Orthorhombic AgNiO4 from first principles

This crystal was derived from AgCuO4 (Amm2; itself made from CuO2 by substitution) by replacing Cu by Ni.

GPAW relaxed the cell in PBEsol, with GPAW's PBE PAW data sets, plane waves to 800 eV, Gaussian smearing of 0.1 eV.

Computing times, on virtual CPUs of a shared server
Method | k-points | One run
PBEsol (GPAW) | 8×13×13 | 2.6 min on 8 CPUs
One run is the wall time to compute the 6-atom cell from scratch, at fixed geometry with those k-points, plus any analysis of its bands, orbitals and charges, which differs between methods.

A machine-learned potential finds that this structure, once disturbed, distorts and gains at least 268 meV per atom. The density of states is a broadened average over interpolated bands, and can be 20% or more from the value at the Fermi level itself. The properties listed below are for a state with no moment on Ni.

Property | PBEsol
Formation energy (eV/atom) | −0.045
Volume per atom (Å³) | 10.22
Density of states at E_F (states/eV per atom) | 0.50

It has no band gap in PBEsol, and the states at the Fermi level are mainly O p and Ni d. The machine-learned potential SevenNet-0 has no result, as it relaxes the crystal to another structure.

The crystal is orthorhombic (Amm2). Its primitive cell in extended XYZ format, in Å:
6
Lattice="4.156 0 0 0 1.432 5.1512 0 -1.432 5.1512" pbc="T T T"
O 0 0 5.312
O 2.078 0 4.733
O 0 0 8.228
O 2.078 0 2.364
Ni 2.078 0 8.707
Ag 0 0 1.563